Computed properties of CsRb5Cl2Br4 (C2/m)

CsRb5Cl2Br4 was modelled from Cs3ClBr2 (Immm) by replacing 83.3% of the Cs by Rb in an ordered pattern.

How was it computed?
HSE06: hybrid DFT, gave the structure
r2SCAN: meta-GGA DFT, relaxed for itself
MACE-MPA-0: machine-learned potential, relaxed for itself

Computing times, on virtual CPUs of a shared AMD EPYC server
Method | k-points | One run
HSE06 | 4×3×4 | 63 s on 4 CPUs
r2SCAN | 4×3×4 | 84 s on 1 CPU
r2SCAN+D3(BJ) | 4×3×4 | 50 s on 1 CPU
HSE12 | 2×2×2 | 64 s on 1 CPU
MACE-MPA-0 | n/a | under 1 s on 1 CPU
One run is the wall time to compute the 12-atom cell from scratch, at fixed geometry with those k-points, plus any analysis of its bands, orbitals and charges, which differs between methods. Semilocal runs correct the energies, forces and stresses of HSE12 for a coarse k-mesh, and a single run's time leaves them out.

The formation energy's elemental references include the Br2 molecule.

Where are the atoms?
The crystal is monoclinic (C2/m). Its primitive cell in POSCAR format:
CsRb5Cl2Br4
1.0
4.9014 6.9303 0
-4.8985 6.9283 0
-2.4507 -3.4652 7.3651
Cl Br Rb Cs
2 4 5 1
Direct
0.2433 0.245 0
0.7567 0.755 0
0.9286 0.2451 0.3446
0.416 0.7549 0.3446
0.584 0.2451 0.6554
0.0714 0.7549 0.6554
0 0 0
0.8402 0.5 0.6804
0.3416 0 0.6832
0.6584 0 0.3168
0.1598 0.5 0.3196
0.5 0.5 0

Cs has 4 Br at 3.57 and 2 Cl at 3.55 Å; Rb has 4 Br at 3.46 to 3.52 and 2 Cl at 3.38 to 3.39 Å.

What does the calculation predict?
Property | Method and value
Band gap (eV) | HSE06 gives 5.47, r2SCAN gives 4.95
Formation energy (eV/atom) | HSE06 gives −1.979, r2SCAN gives −2.130, MACE-MPA-0 gives −1.939
Volume per atom (Å³) | HSE06 gives 41.68, r2SCAN gives 40.83, MACE-MPA-0 gives 41.99
Bulk modulus (GPa) | MACE-MPA-0 gives 12
Harmonic-mean electron mass (m_e) | r2SCAN gives 0.400
Harmonic-mean hole mass (m_e) | r2SCAN gives 1.88

In HSE06 the gap is direct in this ordered cell.

What is known of its stability?
At 0 K, HSE06 finds no imaginary vibration at the zone centre.